Crystal record: V4Ru8GaSi3 (Pmmm)

This crystal was modelled from VRu2Ga (Fm-3m) by rearranging the V and Ga atoms into a pattern of space group P42/mmc, then replacing 75% of the Ga by Si in an ordered pattern.

We optimised the atoms and lattice with plane-wave r2SCAN in VASP, keeping the symmetry. For comparison we relaxed it with PBEsol (GPAW) and the machine-learned potential MACE-MPA-0.

Computing times, on virtual CPUs of a shared Intel Xeon server
Method | k-points | One run
r2SCAN (VASP) | 5×5×5 | not given
PBEsol (GPAW) | 5×5×5 | 5.8 min on 8 CPUs
HLE17 (VASP) | 5×5×5 | not given
MACE-MPA-0 | n/a | under 1 s on 1 CPU
PBEsol+DMFT (w2dynamics) | 6×6×6 | not given
One run is the wall time to compute the 16-atom cell from scratch, at fixed geometry with those k-points, plus any analysis of its bands, orbitals and charges, which differs between methods. DMFT's k-points and times are for primitive cells, which can have fewer atoms, and one run covers its bands and all the iterations of its loop.

r2SCAN tends to overstate a metal's moments. The density of states is a broadened average over interpolated bands, and can be 20% or more from the value at the Fermi level itself. The spins were started parallel, and another order may lie lower.

The crystal is orthorhombic, Pmmm (No. 47), with a = 5.918 Å, b = 5.920 Å, c = 5.935 Å. Its sites are V 1a (0, 0, 0), 1g (0, 1/2, 1/2), 1h (1/2, 1/2, 1/2), 1c (0, 0, 1/2); Ga 1f (1/2, 1/2, 0); Si 1d (1/2, 0, 1/2), 1b (1/2, 0, 0), 1e (0, 1/2, 0); Ru 8A (0.253, 0.246, 0.247).

Property | r2SCAN | PBEsol | MACE-MPA-0
Formation energy (eV/atom) | −0.556 | −0.505 | −0.488
Spin moment per atom (μB) | 0.17 | 0.05 | n/a
Volume per atom (Å³) | 13.00 | 12.83 | 13.19
Bulk modulus (GPa) | n/a | n/a | 269
Density of states within 0.4 eV of E_F (states/eV per atom) | 0.51 | 0.74 | n/a

It has no band gap in r2SCAN, and the states at the Fermi level are mainly V d and Ru d. Dynamical mean-field theory (PBEsol+DMFT in w2dynamics; U = 4.7 eV and J = 0.62 eV on Ru d; U = 4.9 eV and J = 0.64 eV on V d) describes the paramagnet at 600 K. Such results depend on U and J. The paramagnet is a Fermi liquid. It has a mass enhancement of 1.4 and no large unscreened d moment.

At 0 K, MACE-MPA-0 finds no imaginary vibration at the zone centre. Its r2SCAN energy of mixing from VRu2Ga and VRu2Si in the P42/mmc structure is −3 meV/atom.